KGd2CuSe4 (Cmcm)

The starting structure is Materials Project mp-861926.

VASP relaxed the atoms and the lattice in PBE+U, with PBE PAW potentials (K_sv, Cu, Se, Gd), a 520 eV cutoff, Gaussian smearing of 0.05 eV, U = 6 eV on Gd f and 6×6×2 k-points along the computed cell's own vectors. The spins are collinear and spin–orbit coupling is left out, so no moment has an orbital part. An atom's moment is the part within a sphere round it, so the atoms' moments needn't add up to the cell's. In a test, a search of spin orders like the one below ended with antiparallel spins for three in four known antiferromagnets, and with parallel ones for seven in eight ferromagnets.

Computing times, on virtual CPUs of a shared Intel Xeon server
Method | k-points | Work | Runs | Total CPU time
PBE+U (VASP) | 6×6×2 | 1 cell of 16 atoms, relaxed | 5 | 28 h
A total includes any relaxation, mostly from another method's geometry, and further runs for band edges, spin states, other properties or references, whose cells and meshes can differ.

The PBE+U formation energy is against the pure elements, each relaxed by the same method. It includes the fitted corrections of Wang et al. (2021) that the Materials Project uses: −0.472 eV for each Se. In a test on known compounds, such values lay typically 0.05 eV per atom from measured enthalpies, and over 0.18 in one case of ten. It doesn't show whether the crystal is stable against other compounds.

Property | Method and value
Net spin moment of the 16-atom cell | PBE+U gives 0.00 μB
Formation energy | PBE+U gives −1.739 eV/atom
Volume | PBE+U gives 26.81 Å³ per atom

In PBE+U the state given has antiparallel spins that cancel, and a gap at the computed k-points. Its spins started with sizes of 7 μB on Gd. The crystal was first relaxed from a start with parallel spins, and two other patterns of signs were then tried at that geometry. The lower lay 2 meV per atom of Gd below the first state, so it was relaxed in its turn and is the one given. The first had parallel spins, with a net moment of 28.00 μB for this cell. So small a difference leaves the true order open. The relaxation kept the symmetry of the atoms and their starting spins. Any distortions of under 0.02 Å were then averaged out.

The crystal is orthorhombic (Cmcm). Its 16-atom cell in fractional coordinates:
a, b, c = 7.413, 7.413, 14.489 Å; α, β, γ = 90°, 90°, 147.4°
K 0.1115 0.8885 0.25
K 0.8885 0.1115 0.75
Cu 0.8404 0.1596 0.25
Cu 0.1596 0.8404 0.75
Se 0 0 0
Se 0.7351 0.2649 0.1131
Se 0.4352 0.5648 0.25
Se 0.7351 0.2649 0.3869
Se 0 0 0.5
Se 0.2649 0.7351 0.6131
Se 0.5648 0.4352 0.75
Se 0.2649 0.7351 0.8869
Gd 0.3655 0.6345 0.0644
Gd 0.3655 0.6345 0.4356
Gd 0.6345 0.3655 0.5644
Gd 0.6345 0.3655 0.9356

Spin moments in μB, in the same order of atoms:
PBE+U: 0.00 0.00 0.00 0.00 0.00 −0.02 0.00 0.02 0.00 −0.02 0.00 0.02 6.87 −6.87 6.87 −6.87